Relaxed structures: Ba4Hf2ZrTiO12

A uniaxial stress strained Ba4Hf2ZrTiO12 along [100]. Positive strain is tensile. Indices refer to the conventional cell of the ordered crystal (I4mm). On the tetragonal axes of the simpler crystal in which Zr and Ti aren't told apart, [100] is of the type <110>. The atoms and the rest of the lattice relaxed, so that the only stress is the imposed one.

Ba4Hf2ZrTiO12 (I4mm), -0.5% uniaxial strain along [100], relaxed in PBE (VASP):
{"group": "Imm2", "cell": {"a": 8.295, "b": 8.346, "c": 8.363}, "sites": [["Ba", "8e", 0.2494, 0.2506, 0.4995], ["Hf", "2a", 0, 0, 0.2517], ["Hf", "2a", 0, 0, 0.7517], ["O", "2a", 0, 0, 0.0028], ["O", "2a", 0, 0, 0.5029], ["O", "2b", 0, 0.5, 0.0139], ["O", "2b", 0, 0.5, 0.4989], ["O", "4c", 0.2439, 0.5, 0.2529], ["O", "4c", 0.2489, 0, 0.2555], ["O", "4d", 0, 0.2488, 0.7549], ["O", "4d", 0, 0.2557, 0.2526], ["Ti", "2b", 0, 0.5, 0.2434], ["Zr", "2b", 0, 0.5, 0.7454]]}

Ba4Hf2ZrTiO12 (I4mm), -1% uniaxial strain along [100], relaxed in PBE (VASP):
{"group": "Imm2", "cell": {"a": 8.253, "b": 8.355, "c": 8.376}, "sites": [["Ba", "8e", 0.2493, 0.2506, 0.4992], ["Hf", "2a", 0, 0, 0.2516], ["Hf", "2a", 0, 0, 0.7516], ["O", "2a", 0, 0, 0.0028], ["O", "2a", 0, 0, 0.503], ["O", "2b", 0, 0.5, 0.0141], ["O", "2b", 0, 0.5, 0.4993], ["O", "4c", 0.2436, 0.5, 0.2532], ["O", "4c", 0.249, 0, 0.2562], ["O", "4d", 0, 0.2487, 0.7549], ["O", "4d", 0, 0.2555, 0.2525], ["Ti", "2b", 0, 0.5, 0.2427], ["Zr", "2b", 0, 0.5, 0.7449]]}

Ba4Hf2ZrTiO12 (I4mm), -1.5% uniaxial strain along [100], relaxed in PBE (VASP):
{"group": "Imm2", "cell": {"a": 8.211, "b": 8.364, "c": 8.39}, "sites": [["Ba", "8e", 0.2493, 0.2506, 0.4989], ["Hf", "2a", 0, 0, 0.2514], ["Hf", "2a", 0, 0, 0.7515], ["O", "2a", 0, 0, 0.0029], ["O", "2a", 0, 0, 0.5032], ["O", "2b", 0, 0.5, 0.0143], ["O", "2b", 0, 0.5, 0.4997], ["O", "4c", 0.2433, 0.5, 0.2535], ["O", "4c", 0.2491, 0, 0.2571], ["O", "4d", 0, 0.2486, 0.7548], ["O", "4d", 0, 0.2554, 0.2523], ["Ti", "2b", 0, 0.5, 0.2419], ["Zr", "2b", 0, 0.5, 0.7443]]}

Ba4Hf2ZrTiO12 (I4mm), -1.5% uniaxial strain along [100], other dimensions held, relaxed in PBE (VASP):
{"group": "Imm2", "cell": {"a": 8.211, "b": 8.336, "c": 8.351}, "sites": [["Ba", "8e", 0.2495, 0.2504, 0.4997], ["Hf", "2a", 0, 0, 0.2516], ["Hf", "2a", 0, 0, 0.7517], ["O", "2a", 0, 0, 0.0027], ["O", "2a", 0, 0, 0.5029], ["O", "2b", 0, 0.5, 0.0133], ["O", "2b", 0, 0.5, 0.4983], ["O", "4c", 0.2434, 0.5, 0.2531], ["O", "4c", 0.2491, 0, 0.256], ["O", "4d", 0, 0.2487, 0.7544], ["O", "4d", 0, 0.2555, 0.2523], ["Ti", "2b", 0, 0.5, 0.244], ["Zr", "2b", 0, 0.5, 0.7457]]}
